Relaxed structures: VNbO4

The amount of N in VNbO4 was varied, by putting it in place of one O atom (next to 1 Nb and 1 V) in cells of 24, 12 and 6 atoms. In each cell the atoms and the lattice relaxed.

N substituting for O (next to 1 Nb and 1 V) in VNbO4 (Imm2), 6.25% N, spin-polarized, relaxed in PBEsol:
24
Lattice="3.9188 -6.1054 -0.0466 3.9188 6.1054 0.0466 -3.9188 0.0663 8.7541" pbc="T T T"
O 3.919 -1.473 0.78
O 3.919 4.596 0.824
V 1.976 -1.508 1.174
V 5.862 -1.508 1.174
O 1.976 -3.046 2.128
O 1.97 -0.001 2.169
O 5.867 -0.001 2.169
O 1.943 3.059 2.174
Nb 1.969 -4.573 3.16
Nb 1.95 1.532 3.206
O 0 1.463 3.646
O 3.919 1.526 3.659
O 1.973 -4.475 5.116
O 1.945 1.63 5.162
V 0 1.553 5.6
V 3.919 1.593 5.57
O 0 -2.986 6.462
N 0 0.099 6.53
O 3.919 0.053 6.523
O 0 3.075 6.621
Nb 0 -1.462 7.539
Nb 0 4.624 7.614
O -1.964 -1.486 8.024
O 1.964 -1.486 8.024

N substituting for O (next to 1 Nb and 1 V) in VNbO4 (Imm2), 12.5% N, spin-polarized, relaxed in PBEsol:
12
Lattice="-1.9259 2.9262 -4.4308 -1.9305 -3.0737 -4.5344 -7.6969 -0.0058 -0.007" pbc="T T T"
O -9.568 0.081 -6.884
O -5.845 -0.328 -6.612
Nb -5.764 1.26 -5.686
Nb -9.639 1.496 -5.675
O -3.834 1.155 -5.182
O -7.709 1.388 -5.161
O -5.747 1.495 -3.688
O -1.963 1.636 -3.689
V -7.686 1.606 -3.258
V -3.856 1.32 -3.229
N -3.79 -0.187 -2.403
O -7.757 0.156 -2.162

N substituting for O (next to 1 Nb and 1 V) in VNbO4 (Imm2), 25% N, spin-polarized, relaxed in PBEsol:
6
Lattice="-3.7355 0 0 1.8678 -3.1033 -4.7338 -1.8678 -2.8059 4.5178" pbc="T T T"
O 0 -2.998 -2.504
Nb 0 -1.572 -1.325
O -1.868 -1.843 -0.715
O -3.736 -1.214 0.693
V -1.868 -1.399 1.208
N -1.868 -2.792 2.211
